Relaxed structures: Sc2FeAg

In Sc2FeAg, every Fe atom was replaced by Cr, Mn, Ni or Os. Each began in the structure of Sc2FeAg, and the atoms and the lattice relaxed within its symmetry.

Sc2FeAg (P4/mmm), relaxed in PBEsol (VASP):
{"group": "P4/mmm", "cell": {"a": 3.1, "c": 7.024}, "sites": [["Ag", "1d", 0.5, 0.5, 0.5], ["Fe", "1c", 0.5, 0.5, 0], ["Sc", "2g", 0, 0, 0.2118]]}

Sc2NiAg (P4/mmm), relaxed in PBEsol (VASP):
{"group": "P4/mmm", "cell": {"a": 3.188, "c": 6.806}, "sites": [["Ag", "1d", 0.5, 0.5, 0.5], ["Ni", "1c", 0.5, 0.5, 0], ["Sc", "2g", 0, 0, 0.2228]]}
